Crystal record: NaTl2BiI6 (R3)

The starting structure is a calculated one from the Alexandria database (agm004962667).

Method
Structure relaxed by r2SCAN in our DFT code. Relaxed separately: PBEsol (our DFT code), the machine-learned potential PET-OMat-S and the hybrid HSE06 (our DFT code).

Computing times, on virtual CPUs of a shared AMD EPYC server
Method | k-points | One run
r2SCAN (our DFT code) | 4×4×4 | 1.7 min on 1 CPU
r2SCAN (GPAW) | 4×4×4 | not given
PBEsol (our DFT code) | 4×4×4 | 68 s on 1 CPU
rSCAN (GPAW) | 4×4×4 | not given
TASK (GPAW) | 4×4×4 | not given
HSE12s (VASP) | 2×2×2 | not given
HSE06 (VASP) | 2×2×2 | not given
HSE06 (our DFT code) | 2×2×2 | 70 s on 1 CPU
G0W0@r2SCAN (VASP) | 2×2×2 | not given
PET-OMat-S | n/a | under 1 s on 1 CPU
One run is the wall time to compute the 10-atom cell from scratch, at fixed geometry with those k-points, plus any analysis of its bands, orbitals and charges, which differs between methods. Semilocal runs correct the energies, forces and stresses of HSE06 (VASP) and HSE06 (our DFT code) for a coarse k-mesh, and a single run's time leaves them out.

The formation energy's elemental references include the I2 molecule.

Properties
Method | Formation energy (eV/atom) | Bulk modulus (GPa) | Shear modulus (GPa)
r2SCAN | −0.932 | n/a | n/a
PBEsol | −0.830 | 14 | 3
PET-OMat-S | −0.823 | 11 | 3
HSE06 | −0.845 | n/a | n/a

Stability
At 0 K, PBEsol finds no imaginary vibration at the zone centre.

Structure
data_NaTl2BiI6
_symmetry_space_group_name_H-M 'R3'
_symmetry_Int_Tables_number 146
_cell_length_a 8.506
_cell_length_b 8.506
_cell_length_c 21.214
_cell_angle_alpha 90
_cell_angle_beta 90
_cell_angle_gamma 120
loop_
_atom_site_label
_atom_site_fract_x
_atom_site_fract_y
_atom_site_fract_z
Na1 0 0 0.0007
I1 0.0212 0.6183 0.2614
I2 0.0688 0.3352 0.093
Tl1 0 0 0.2074
Tl2 0 0 0.7148
Bi1 0 0 0.5068

Na has 6 I at 3.17 to 3.26 Å; Tl has 6 I at 3.53 to 3.56 Å; Bi has 6 I at 3.09 to 3.10 Å.